Relaxed structures: TeO3

In TeO3, one O atom in 24 was replaced by P, Ge or Se. All runs used one cell of 32 atoms, in which the atoms and the lattice relaxed.

P substituting for O in TeO3 (R-3c), 1 in 24, spin-polarized, relaxed in r2SCAN:
32
Lattice="5.2151 2.8815 -4.5281 0 5.7318 4.5076 5.2151 -2.8815 4.5281" pbc="T T T"
O 6.382 1.34 -1.271
O 3.363 2.797 -1.067
O 6.224 4.477 -1.108
Te 5.336 0.05 -0.051
Te 2.775 4.356 -0.059
O 6.959 -0.24 1.146
P 2.747 1.433 1.127
O 9.757 1.433 1.127
O 1.806 2.698 1.061
O 6.959 3.106 1.108
O 4.227 4.135 1.085
O 7.207 5.813 1.134
O 4.302 7.332 1.119
O 1.806 0.168 1.193
Te 2.655 7.129 2.2
Te 5.336 2.816 2.305
Te 10.37 2.849 2.314
O 3.363 0.069 3.321
O 6.224 -1.611 3.362
O 3.518 2.685 3.407
O 8.795 2.765 3.351
O 0.666 4.299 3.381
O 5.878 4.299 3.381
O 8.795 5.833 3.41
O 3.518 5.913 3.354
O 6.382 1.526 3.525
Te 10.37 5.748 4.448
Te 2.655 1.469 4.562
O 4.302 1.266 5.643
O 7.207 2.785 5.627
O 4.227 4.463 5.677
Te 2.775 4.242 6.821

P substituting for O in TeO3 (R-3c), 1 in 24, spin-polarized, relaxed in PBEsol:
32
Lattice="5.2207 2.8902 -4.5259 0 5.7567 4.5103 5.2207 -2.8902 4.5259" pbc="T T T"
Te 5.169 5.749 -2.212
O 6.383 1.362 -1.262
O 6.21 4.471 -1.096
O 3.393 2.78 -1.012
Te 5.339 0.046 -0.045
Te 2.777 4.375 -0.048
P 2.781 1.439 1.128
O 9.736 1.439 1.128
O 1.808 2.704 1.076
O 6.97 3.088 1.093
O 4.239 4.178 1.118
O 7.19 5.828 1.136
O 4.324 7.346 1.134
O 6.97 -0.209 1.162
O 1.808 0.175 1.18
Te 2.658 7.162 2.21
Te 5.339 2.832 2.301
O 3.393 0.098 3.267
O 8.791 2.795 3.35
O 6.21 -1.593 3.352
O 3.501 2.701 3.37
O 0.688 4.318 3.383
O 5.913 4.318 3.383
O 8.791 5.84 3.415
O 3.501 5.934 3.396
O 6.383 1.516 3.517
Te 2.658 1.473 4.556
O 4.324 1.289 5.631
O 7.19 2.807 5.629
O 4.239 4.457 5.648
Te 2.777 4.26 6.813
Te 5.169 2.886 8.978

Ge substituting for O in TeO3 (R-3c), 1 in 24, relaxed in r2SCAN:
32
Lattice="5.1574 2.9685 -4.502 -0.0297 5.8242 4.3919 5.147 -2.9972 4.4705" pbc="T T T"
Te 5.131 5.896 -2.281
O 6.312 1.261 -1.152
O 6.156 4.64 -1.248
O 3.244 2.836 -0.984
Te 5.106 8.754 -0.092
Te 5.287 -0.025 0.001
Ge 2.666 1.425 0.734
O 6.782 3.182 0.966
O 4.258 7.468 1.038
O 1.585 -0.221 1.131
O 9.685 1.396 1.095
O 1.593 3.123 1.103
O 4.081 4.335 1.065
O 7.087 5.819 1.106
O 6.889 -0.258 1.202
Te 2.648 7.28 2.078
Te 5.151 2.897 2.185
O 3.257 0.051 3.222
O 8.698 2.729 3.244
O 3.482 6.046 3.211
O 6.253 1.599 3.321
O 5.778 4.346 3.279
O 0.647 4.395 3.295
O 8.729 5.962 3.304
O 3.521 2.727 3.446
O 6.349 -1.725 3.633
Te 7.765 1.506 4.397
Te 2.6 1.445 4.456
O 4.235 1.176 5.549
O 7.012 2.921 5.469
O 4.155 4.448 5.592
Te 2.649 4.269 6.67

Ge substituting for O in TeO3 (R-3c), 1 in 24, relaxed in PBEsol:
32
Lattice="5.1676 2.9714 -4.5128 -0.0361 5.8482 4.4071 5.1627 -3.011 4.4803" pbc="T T T"
Te 5.138 5.906 -2.283
O 6.145 4.625 -1.241
O 6.321 1.275 -1.148
O 3.269 2.832 -0.964
Te 5.111 8.781 -0.089
Ge 2.709 1.422 0.713
O 6.782 3.164 0.958
O 1.602 -0.208 1.133
O 9.677 1.389 1.093
O 1.614 3.122 1.124
O 4.091 4.364 1.086
O 7.078 5.83 1.115
O 4.278 7.466 1.053
O 6.915 -0.239 1.208
Te 2.644 7.307 2.084
Te 5.148 2.901 2.189
O 3.289 0.067 3.204
O 8.695 2.75 3.248
O 6.253 1.586 3.322
O 0.668 4.412 3.309
O 5.814 4.356 3.281
O 8.729 5.95 3.311
O 3.465 6.073 3.262
O 3.514 2.754 3.451
O 6.362 -1.71 3.643
Te 7.775 1.504 4.413
Te 5.271 5.808 4.405
Te 2.6 1.447 4.466
O 7 2.931 5.483
O 4.257 1.195 5.557
O 4.176 4.455 5.604
Te 2.653 4.287 6.688

Se substituting for O in TeO3 (R-3c), 1 in 24, relaxed in r2SCAN:
32
Lattice="4.9905 2.9264 -4.4135 0 5.8862 4.4352 4.9905 -2.9264 4.4135" pbc="T T T"
O 3.103 3.03 -1.22
O 5.933 1.23 -1.1
O 5.984 4.594 -1.141
O 1.599 -0.259 1.103
O 6.541 -0.191 1.124
Se 3.612 1.472 1.109
O 9.441 1.472 1.109
O 6.541 3.134 1.094
O 1.599 3.202 1.114
O 4.094 4.392 1.1
O 4.098 7.531 1.132
O 6.842 5.811 1.194
Te 0.036 2.959 2.208
Te 2.519 7.338 2.208
Te 5.012 3.053 2.256
Te 7.516 7.281 2.26
O 3.424 5.95 3.199
O 5.933 1.713 3.317
O 8.433 2.804 3.27
O 0.655 4.415 3.326
O 5.739 4.415 3.326
O 5.984 -1.651 3.359
O 3.103 -0.087 3.437
O 8.433 6.025 3.383
O 3.424 2.879 3.453
Te 2.519 1.492 4.445
Te 7.516 1.548 4.393
Te 5.012 5.776 4.397
Te 0.036 5.87 4.444
O 4.098 1.299 5.521
O 6.842 3.018 5.459
O 4.094 4.437 5.553

Se substituting for O in TeO3 (R-3c), 1 in 24, relaxed in PBEsol:
32
Lattice="5.0062 2.9383 -4.4384 0 5.8955 4.4506 5.0062 -2.9383 4.4384" pbc="T T T"
O 3.159 3.022 -1.211
O 5.988 4.578 -1.153
O 5.941 1.264 -1.098
O 1.627 -0.217 1.109
O 6.58 -0.164 1.138
Se 3.555 1.474 1.113
O 9.43 1.474 1.113
O 6.58 3.112 1.088
O 1.627 3.165 1.116
O 4.119 4.424 1.1
O 4.132 7.519 1.132
O 6.833 5.83 1.193
Te 0.033 2.962 2.22
Te 2.528 7.349 2.208
Te 5.032 3.056 2.254
Te 7.542 7.297 2.266
O 3.407 5.956 3.237
O 5.941 1.684 3.324
O 8.442 2.836 3.283
O 0.69 4.422 3.338
O 5.78 4.422 3.338
O 5.988 -1.63 3.378
O 3.159 -0.074 3.437
O 3.407 2.887 3.439
O 8.442 6.007 3.393
Te 7.542 1.546 4.41
Te 5.032 5.788 4.422
Te 2.528 1.494 4.468
Te 0.033 5.881 4.456
O 4.132 1.325 5.544
O 6.833 3.014 5.483
O 4.119 4.419 5.576
